Relaxed structures: TiCrN2

Biaxial strain was applied to TiCrN2 in the (0001) plane. Positive strain is tensile. Indices refer to the conventional cell of the ordered crystal (P-3m1). On the cubic axes of the simpler crystal in which Ti and Cr aren't told apart, (0001) is of the type {111}. The atoms and the rest of the lattice relaxed, so that the only stress is the imposed one.

TiCrN2 (P-3m1), -1% biaxial strain in the (0001) plane, spin-polarized, relaxed in PBEsol (VASP):
{"group": "P-3m1", "cell": {"a": 2.926, "c": 14.205}, "sites": [["Cr", "1b", 0, 0, 0.5], ["Cr", "2d", "1/3", "2/3", 0.6644], ["N", "2c", 0, 0, 0.2585], ["N", "2d", "1/3", "2/3", 0.419], ["N", "2d", "1/3", "2/3", 0.9132], ["Ti", "1a", 0, 0, 0], ["Ti", "2d", "1/3", "2/3", 0.1735]]}

TiCrN2 (P-3m1), -0.5% biaxial strain in the (0001) plane, spin-polarized, relaxed in PBEsol (VASP):
{"group": "P-3m1", "cell": {"a": 2.94, "c": 14.15}, "sites": [["Cr", "1b", 0, 0, 0.5], ["Cr", "2d", "1/3", "2/3", 0.6646], ["N", "2c", 0, 0, 0.2585], ["N", "2d", "1/3", "2/3", 0.419], ["N", "2d", "1/3", "2/3", 0.9132], ["Ti", "1a", 0, 0, 0], ["Ti", "2d", "1/3", "2/3", 0.1736]]}

TiCrN2 (P-3m1), +0.5% biaxial strain in the (0001) plane, spin-polarized, relaxed in PBEsol (VASP):
{"group": "P-3m1", "cell": {"a": 2.97, "c": 14.047}, "sites": [["Cr", "1b", 0, 0, 0.5], ["Cr", "2d", "1/3", "2/3", 0.665], ["N", "2c", 0, 0, 0.2585], ["N", "2d", "1/3", "2/3", 0.419], ["N", "2d", "1/3", "2/3", 0.9133], ["Ti", "1a", 0, 0, 0], ["Ti", "2d", "1/3", "2/3", 0.174]]}

TiCrN2 (P-3m1), +1% biaxial strain in the (0001) plane, spin-polarized, relaxed in PBEsol (VASP):
{"group": "P-3m1", "cell": {"a": 2.985, "c": 13.998}, "sites": [["Cr", "1b", 0, 0, 0.5], ["Cr", "2d", "1/3", "2/3", 0.6651], ["N", "2c", 0, 0, 0.2585], ["N", "2d", "1/3", "2/3", 0.419], ["N", "2d", "1/3", "2/3", 0.9132], ["Ti", "1a", 0, 0, 0], ["Ti", "2d", "1/3", "2/3", 0.1741]]}

TiCrN2 (P-3m1), +1% biaxial strain in the (0001) plane, other dimensions held, spin-polarized, relaxed in PBEsol (VASP):
{"group": "P-3m1", "cell": {"a": 2.985, "c": 14.098}, "sites": [["Cr", "1b", 0, 0, 0.5], ["Cr", "2d", "1/3", "2/3", 0.6655], ["N", "2c", 0, 0, 0.2581], ["N", "2d", "1/3", "2/3", 0.4188], ["N", "2d", "1/3", "2/3", 0.9134], ["Ti", "1a", 0, 0, 0], ["Ti", "2d", "1/3", "2/3", 0.1737]]}
